Relaxed structures: TaP

Biaxial strain was applied to TaP in the (100) plane. Positive strain is tensile. The atoms and the rest of the lattice relaxed, so that the only stress is the imposed one.

TaP (I41md), relaxed in SCAN (VASP):
{"group": "I4_1md", "cell": {"a": 3.309, "c": 11.326}, "sites": [["P", "4a", 0, 0, 0.3331], ["Ta", "4a", 0, 0, 0.7501]]}

TaP (I41md), relaxed in vdW-DF-cx (SIESTA):
{"group": "I4_1md", "cell": {"a": 3.324, "c": 11.336}, "sites": [["P", "4a", 0, 0, 0.333], ["Ta", "4a", 0, 0, 0.7502]]}

TaP (I41md), -3% biaxial strain in the (100) plane, relaxed in r2SCAN (VASP):
{"group": "Imm2", "cell": {"a": 3.223, "b": 3.413, "c": 11.079}, "sites": [["P", "2a", 0, 0, 0.4184], ["P", "2b", 0, 0.5, 0.1666], ["Ta", "2a", 0, 0, 0.0002], ["Ta", "2b", 0, 0.5, 0.7485]]}

TaP (I41md), -3% biaxial strain in the (100) plane, relaxed in PBEsol (VASP):
{"group": "Imm2", "cell": {"a": 3.211, "b": 3.404, "c": 10.956}, "sites": [["P", "2a", 0, 0, 0.419], ["P", "2b", 0, 0.5, 0.1668], ["Ta", "2a", 0, 0, 0.9998], ["Ta", "2b", 0, 0.5, 0.7481]]}

TaP (I41md), -3% biaxial strain in the (100) plane, relaxed in LDA (GPAW):
{"group": "Imm2", "cell": {"a": 3.191, "b": 3.384, "c": 10.893}, "sites": [["P", "2a", 0, 0, 0.419], ["P", "2b", 0, 0.5, 0.1668], ["Ta", "2a", 0, 0, 0.9997], ["Ta", "2b", 0, 0.5, 0.7481]]}

TaP (I41md), -3% biaxial strain in the (100) plane, relaxed in SCAN (VASP):
{"group": "Imm2", "cell": {"a": 3.21, "b": 3.398, "c": 10.986}, "sites": [["P", "2a", 0, 0, 0.4187], ["P", "2b", 0, 0.5, 0.1666], ["Ta", "2a", 0, 0, 0.9999], ["Ta", "2b", 0, 0.5, 0.7484]]}

TaP (I41md), -3% biaxial strain in the (100) plane, relaxed in vdW-DF-cx (SIESTA):
{"group": "Imm2", "cell": {"a": 3.225, "b": 3.418, "c": 10.996}, "sites": [["P", "2a", 0, 0, 0.4189], ["P", "2b", 0, 0.5, 0.1669], ["Ta", "2a", 0, 0, 0.9997], ["Ta", "2b", 0, 0.5, 0.7481]]}

TaP (I41md), -1.5% biaxial strain in the (100) plane, relaxed in r2SCAN (VASP):
{"group": "Imm2", "cell": {"a": 3.273, "b": 3.366, "c": 11.25}, "sites": [["P", "2a", 0, 0, 0.4174], ["P", "2b", 0, 0.5, 0.1667], ["Ta", "2a", 0, 0, 0.0001], ["Ta", "2b", 0, 0.5, 0.7494]]}

TaP (I41md), -1.5% biaxial strain in the (100) plane, relaxed in PBEsol (VASP):
{"group": "Imm2", "cell": {"a": 3.261, "b": 3.355, "c": 11.125}, "sites": [["P", "2a", 0, 0, 0.4179], ["P", "2b", 0, 0.5, 0.1669], ["Ta", "2a", 0, 0, 0.9998], ["Ta", "2b", 0, 0.5, 0.749]]}

TaP (I41md), -1.5% biaxial strain in the (100) plane, relaxed in LDA (GPAW):
{"group": "Imm2", "cell": {"a": 3.24, "b": 3.335, "c": 11.062}, "sites": [["P", "2a", 0, 0, 0.4179], ["P", "2b", 0, 0.5, 0.1669], ["Ta", "2a", 0, 0, 0.9998], ["Ta", "2b", 0, 0.5, 0.749]]}

TaP (I41md), -1.5% biaxial strain in the (100) plane, relaxed in SCAN (VASP):
{"group": "Imm2", "cell": {"a": 3.26, "b": 3.351, "c": 11.156}, "sites": [["P", "2a", 0, 0, 0.4177], ["P", "2b", 0, 0.5, 0.1668], ["Ta", "2a", 0, 0, 0.9999], ["Ta", "2b", 0, 0.5, 0.7492]]}

TaP (I41md), -1.5% biaxial strain in the (100) plane, relaxed in vdW-DF-cx (SIESTA):
{"group": "Imm2", "cell": {"a": 3.274, "b": 3.369, "c": 11.166}, "sites": [["P", "2a", 0, 0, 0.4178], ["P", "2b", 0, 0.5, 0.1669], ["Ta", "2a", 0, 0, 0.9998], ["Ta", "2b", 0, 0.5, 0.749]]}

TaP (I41md), +1.5% biaxial strain in the (100) plane, relaxed in r2SCAN (VASP):
{"group": "Imm2", "cell": {"a": 3.283, "b": 3.372, "c": 11.593}, "sites": [["P", "2a", 0, 0, 0.5838], ["P", "2b", 0, 0.5, 0.3332], ["Ta", "2a", 0, 0, 0.0001], ["Ta", "2b", 0, 0.5, 0.7492]]}

TaP (I41md), +1.5% biaxial strain in the (100) plane, relaxed in PBEsol (VASP):
{"group": "Imm2", "cell": {"a": 3.267, "b": 3.36, "c": 11.464}, "sites": [["P", "2a", 0, 0, 0.5837], ["P", "2b", 0, 0.5, 0.3329], ["Ta", "2a", 0, 0, 0.0004], ["Ta", "2b", 0, 0.5, 0.7494]]}

TaP (I41md), +1.5% biaxial strain in the (100) plane, relaxed in LDA (GPAW):
{"group": "Imm2", "cell": {"a": 3.246, "b": 3.339, "c": 11.398}, "sites": [["P", "2a", 0, 0, 0.5837], ["P", "2b", 0, 0.5, 0.3329], ["Ta", "2a", 0, 0, 0.0004], ["Ta", "2b", 0, 0.5, 0.7494]]}

TaP (I41md), +1.5% biaxial strain in the (100) plane, relaxed in SCAN (VASP):
{"group": "Imm2", "cell": {"a": 3.268, "b": 3.359, "c": 11.496}, "sites": [["P", "2a", 0, 0, 0.5838], ["P", "2b", 0, 0.5, 0.333], ["Ta", "2a", 0, 0, 0.0003], ["Ta", "2b", 0, 0.5, 0.7493]]}

TaP (I41md), +1.5% biaxial strain in the (100) plane, relaxed in vdW-DF-cx (SIESTA):
{"group": "Imm2", "cell": {"a": 3.281, "b": 3.374, "c": 11.507}, "sites": [["P", "2a", 0, 0, 0.5837], ["P", "2b", 0, 0.5, 0.333], ["Ta", "2a", 0, 0, 0.0003], ["Ta", "2b", 0, 0.5, 0.7494]]}

TaP (I41md), +3% biaxial strain in the (100) plane, relaxed in r2SCAN (VASP):
{"group": "Imm2", "cell": {"a": 3.248, "b": 3.422, "c": 11.764}, "sites": [["P", "2a", 0, 0, 0.5842], ["P", "2b", 0, 0.5, 0.3332], ["Ta", "2a", 0, 0, 0.0005], ["Ta", "2b", 0, 0.5, 0.7485]]}

TaP (I41md), +3% biaxial strain in the (100) plane, relaxed in PBEsol (VASP):
{"group": "Imm2", "cell": {"a": 3.23, "b": 3.409, "c": 11.633}, "sites": [["P", "2a", 0, 0, 0.5843], ["P", "2b", 0, 0.5, 0.3329], ["Ta", "2a", 0, 0, 0.0007], ["Ta", "2b", 0, 0.5, 0.7486]]}

TaP (I41md), +3% biaxial strain in the (100) plane, relaxed in LDA (GPAW):
{"group": "Imm2", "cell": {"a": 3.21, "b": 3.388, "c": 11.567}, "sites": [["P", "2a", 0, 0, 0.5843], ["P", "2b", 0, 0.5, 0.3329], ["Ta", "2a", 0, 0, 0.0006], ["Ta", "2b", 0, 0.5, 0.7485]]}

TaP (I41md), +3% biaxial strain in the (100) plane, relaxed in SCAN (VASP):
{"group": "Imm2", "cell": {"a": 3.233, "b": 3.409, "c": 11.666}, "sites": [["P", "2a", 0, 0, 0.5843], ["P", "2b", 0, 0.5, 0.333], ["Ta", "2a", 0, 0, 0.0006], ["Ta", "2b", 0, 0.5, 0.7485]]}

TaP (I41md), +3% biaxial strain in the (100) plane, relaxed in vdW-DF-cx (SIESTA):
{"group": "Imm2", "cell": {"a": 3.244, "b": 3.424, "c": 11.677}, "sites": [["P", "2a", 0, 0, 0.5843], ["P", "2b", 0, 0.5, 0.3329], ["Ta", "2a", 0, 0, 0.0006], ["Ta", "2b", 0, 0.5, 0.7486]]}

TaP (I41md), +3% biaxial strain in the (100) plane, other dimensions held, relaxed in r2SCAN (VASP):
{"group": "Imm2", "cell": {"a": 3.322, "b": 3.422, "c": 11.764}, "sites": [["P", "2a", 0, 0, 0.5838], ["P", "2b", 0, 0.5, 0.3333], ["Ta", "2a", 0, 0, 0.0002], ["Ta", "2b", 0, 0.5, 0.7492]]}

TaP (I41md), +3% biaxial strain in the (100) plane, other dimensions held, relaxed in PBEsol (VASP):
{"group": "Imm2", "cell": {"a": 3.31, "b": 3.409, "c": 11.633}, "sites": [["P", "2a", 0, 0, 0.5837], ["P", "2b", 0, 0.5, 0.333], ["Ta", "2a", 0, 0, 0.0004], ["Ta", "2b", 0, 0.5, 0.7493]]}

TaP (I41md), +3% biaxial strain in the (100) plane, other dimensions held, relaxed in LDA (GPAW):
{"group": "Imm2", "cell": {"a": 3.29, "b": 3.388, "c": 11.567}, "sites": [["P", "2a", 0, 0, 0.5837], ["P", "2b", 0, 0.5, 0.333], ["Ta", "2a", 0, 0, 0.0004], ["Ta", "2b", 0, 0.5, 0.7493]]}

TaP (I41md), +3% biaxial strain in the (100) plane, other dimensions held, relaxed in SCAN (VASP):
{"group": "Imm2", "cell": {"a": 3.309, "b": 3.409, "c": 11.666}, "sites": [["P", "2a", 0, 0, 0.5838], ["P", "2b", 0, 0.5, 0.3331], ["Ta", "2a", 0, 0, 0.0003], ["Ta", "2b", 0, 0.5, 0.7492]]}

TaP (I41md), +3% biaxial strain in the (100) plane, other dimensions held, relaxed in vdW-DF-cx (SIESTA):
{"group": "Imm2", "cell": {"a": 3.324, "b": 3.424, "c": 11.677}, "sites": [["P", "2a", 0, 0, 0.5837], ["P", "2b", 0, 0.5, 0.333], ["Ta", "2a", 0, 0, 0.0004], ["Ta", "2b", 0, 0.5, 0.7493]]}
